Relaxed structures: InGaAl2O6

A uniaxial stress strained InGaAl2O6 along [100]. Positive strain is tensile. Indices refer to the conventional cell of the ordered crystal (Cm). The atoms and the rest of the lattice relaxed, so that the only stress is the imposed one.

InGaAl2O6 (Cm), -1% uniaxial strain along [100], relaxed in PBEsol (VASP):
{"group": "Cm", "cell": {"a": 12.22, "b": 3.082, "c": 5.877, "beta": 102.97}, "sites": [["Al", "2a", 0.1012, 0, 0.8044], ["Al", "2a", 0.1543, 0.5, 0.309], ["Ga", "2a", 0.4138, 0.5, 0.2033], ["In", "2a", 0.3464, 0, 0.6771], ["O", "2a", 0.0242, 0.5, 0.7614], ["O", "2a", 0.1544, 0, 0.1138], ["O", "2a", 0.1632, 0, 0.5506], ["O", "2a", 0.3178, 0.5, 0.4096], ["O", "2a", 0.3272, 0.5, 0.908], ["O", "2a", 0.4974, 0, 0.2627]]}

InGaAl2O6 (Cm), -2% uniaxial strain along [100], relaxed in PBEsol (VASP):
{"group": "Cm", "cell": {"a": 12.096, "b": 3.088, "c": 5.899, "beta": 103.08}, "sites": [["Al", "2a", 0.1033, 0, 0.8067], ["Al", "2a", 0.1542, 0.5, 0.3095], ["Ga", "2a", 0.4123, 0.5, 0.2007], ["In", "2a", 0.3471, 0, 0.6765], ["O", "2a", 0.0258, 0.5, 0.764], ["O", "2a", 0.1553, 0, 0.1156], ["O", "2a", 0.1626, 0, 0.5497], ["O", "2a", 0.3183, 0.5, 0.4108], ["O", "2a", 0.3249, 0.5, 0.9056], ["O", "2a", 0.4962, 0, 0.2607]]}

InGaAl2O6 (Cm), -3% uniaxial strain along [100], relaxed in PBEsol (VASP):
{"group": "Cm", "cell": {"a": 11.973, "b": 3.093, "c": 5.925, "beta": 103.24}, "sites": [["Al", "2a", 0.1059, 0, 0.8092], ["Al", "2a", 0.1539, 0.5, 0.3103], ["Ga", "2a", 0.4106, 0.5, 0.198], ["In", "2a", 0.3479, 0, 0.676], ["O", "2a", 0.0276, 0.5, 0.7667], ["O", "2a", 0.1563, 0, 0.1177], ["O", "2a", 0.1619, 0, 0.5485], ["O", "2a", 0.319, 0.5, 0.4124], ["O", "2a", 0.3221, 0.5, 0.9031], ["O", "2a", 0.4948, 0, 0.2579]]}

InGaAl2O6 (Cm), -3% uniaxial strain along [100], other dimensions held, relaxed in PBEsol (VASP):
{"group": "Cm", "cell": {"a": 11.973, "b": 3.074, "c": 5.85, "beta": 102.6}, "sites": [["Al", "2a", 0.1045, 0, 0.8086], ["Al", "2a", 0.1546, 0.5, 0.3107], ["Ga", "2a", 0.4121, 0.5, 0.1974], ["In", "2a", 0.3475, 0, 0.6754], ["O", "2a", 0.0261, 0.5, 0.7674], ["O", "2a", 0.1569, 0, 0.1168], ["O", "2a", 0.162, 0, 0.5481], ["O", "2a", 0.3187, 0.5, 0.4111], ["O", "2a", 0.3217, 0.5, 0.9044], ["O", "2a", 0.496, 0, 0.26]]}
